Relaxed structures: Ba3Cd2As4

A uniaxial stress strained Ba3Cd2As4 along [010]. Positive strain is tensile. The atoms and the rest of the lattice relaxed, so that the only stress is the imposed one.

Ba3Cd2As4 (C2/m), relaxed in PBE (VASP):
{"group": "C2/m", "cell": {"a": 17.286, "b": 4.654, "c": 7.414, "beta": 112.02}, "sites": [["As", "4i", 0.0052, 0.5, 0.6742], ["As", "4i", 0.2068, 0, 0.1921], ["Ba", "2a", 0, 0, 0], ["Ba", "4i", 0.1422, 0, 0.5791], ["Cd", "4i", 0.1693, 0.5, 0.9711]]}

Ba3Cd2As4 (C2/m), -1.2% uniaxial strain along [010], relaxed in PBE (VASP):
{"group": "C2/m", "cell": {"a": 17.324, "b": 4.598, "c": 7.451, "beta": 112.03}, "sites": [["As", "4i", 0.0063, 0.5, 0.6742], ["As", "4i", 0.2066, 0, 0.1933], ["Ba", "2a", 0, 0, 0], ["Ba", "4i", 0.1419, 0, 0.5771], ["Cd", "4i", 0.1701, 0.5, 0.971]]}

Ba3Cd2As4 (C2/m), -2.4% uniaxial strain along [010], relaxed in PBE (VASP):
{"group": "C2/m", "cell": {"a": 17.363, "b": 4.543, "c": 7.489, "beta": 112.05}, "sites": [["As", "4i", 0.0073, 0.5, 0.6743], ["As", "4i", 0.2064, 0, 0.1943], ["Ba", "2a", 0, 0, 0], ["Ba", "4i", 0.1416, 0, 0.575], ["Cd", "4i", 0.1709, 0.5, 0.9706]]}

Ba3Cd2As4 (C2/m), -3.6% uniaxial strain along [010], relaxed in PBE (VASP):
{"group": "C2/m", "cell": {"a": 17.399, "b": 4.487, "c": 7.527, "beta": 112.05}, "sites": [["As", "4i", 0.0082, 0.5, 0.6744], ["As", "4i", 0.2062, 0, 0.1952], ["Ba", "2a", 0, 0, 0], ["Ba", "4i", 0.1415, 0, 0.5731], ["Cd", "4i", 0.1715, 0.5, 0.97]]}

Ba3Cd2As4 (C2/m), -3.6% uniaxial strain along [010], other dimensions held, relaxed in PBE (VASP):
{"group": "C2/m", "cell": {"a": 17.286, "b": 4.487, "c": 7.414, "beta": 112.02}, "sites": [["As", "4i", 0.0074, 0.5, 0.6752], ["As", "4i", 0.2067, 0, 0.1968], ["Ba", "2a", 0, 0, 0], ["Ba", "4i", 0.1417, 0, 0.5744], ["Cd", "4i", 0.1707, 0.5, 0.971]]}
